Relaxed structures: CuGaSe2

The Cu and Ga atoms of CuGaSe2 were arranged in different patterns on the sites that they share. All patterns used one cell of 16 atoms with 8 of these sites, and the atoms and the lattice relaxed.

CuGaSe2 (P-4m2), relaxed in LDA (GPAW):
{"group": "P-4m2", "cell": {"a": 3.893, "c": 5.536}, "sites": [["Cu", "1b", 0.5, 0.5, 0], ["Ga", "1d", 0, 0, 0.5], ["Se", "2g", 0, 0.5, 0.7629]]}

CuGaSe2 (Cm), relaxed in LDA (GPAW):
{"group": "Cm", "cell": {"a": 6.799, "b": 3.93, "c": 6.72, "beta": 109.71}, "sites": [["Cu", "2a", 0.492, 0.5, 0.9761], ["Ga", "2a", 0.0082, 0.5, 0.5237], ["Se", "2a", 0.1188, 0, 0.3568], ["Se", "2a", 0.131, 0.5, 0.8934]]}

CuGaSe2 (Pmn21), relaxed in LDA (GPAW):
{"group": "Pmn2_1", "cell": {"a": 3.94, "b": 7.795, "c": 5.511}, "sites": [["Cu", "2a", 0, 0.8787, 0.9826], ["Ga", "2a", 0, 0.3614, 0.019], ["Se", "2a", 0, 0.1121, 0.2549], ["Se", "2a", 0, 0.6342, 0.2436]]}
